Relaxed structures: Sb2SSeTe

In Sb2SSeTe, every Sb atom was replaced by In or Bi. Each began in the structure of Sb2SSeTe, and the atoms and the lattice relaxed within its symmetry.

Sb2SSeTe (R3m), relaxed in PBE+D3(BJ) (VASP):
{"group": "R3m", "cell": {"a": 4.058, "c": 28.227}, "sites": [["S", "3a", 0, 0, 0.0025], ["Sb", "3a", 0, 0, 0.3947], ["Sb", "3a", 0, 0, 0.6083], ["Se", "3a", 0, 0, 0.7831], ["Te", "3a", 0, 0, 0.2114]]}

In2SSeTe (R3m), unstable to distortion according to a learned potential, relaxed in PBE+D3(BJ) (VASP):
{"group": "R3m", "cell": {"a": 3.961, "c": 28.389}, "sites": [["In", "3a", 0, 0, 0.3965], ["In", "3a", 0, 0, 0.6092], ["S", "3a", 0, 0, 0.0013], ["Se", "3a", 0, 0, 0.7779], ["Te", "3a", 0, 0, 0.2152]]}

Bi2SSeTe (R3m), relaxed in PBE+D3(BJ) (VASP):
{"group": "R3m", "cell": {"a": 4.171, "c": 28.695}, "sites": [["Bi", "3a", 0, 0, 0.3932], ["Bi", "3a", 0, 0, 0.6038], ["S", "3a", 0, 0, 0.9974], ["Se", "3a", 0, 0, 0.2156], ["Te", "3a", 0, 0, 0.79]]}

In2SSeTe (R3m), held on the lattice of Sb2SSeTe, relaxed in PBE+D3(BJ) (VASP):
{"group": "R3m", "cell": {"a": 4.058, "c": 28.229}, "sites": [["In", "3a", 0, 0, 0.3966], ["In", "3a", 0, 0, 0.6085], ["S", "3a", 0, 0, 0.0015], ["Se", "3a", 0, 0, 0.7766], ["Te", "3a", 0, 0, 0.2168]]}
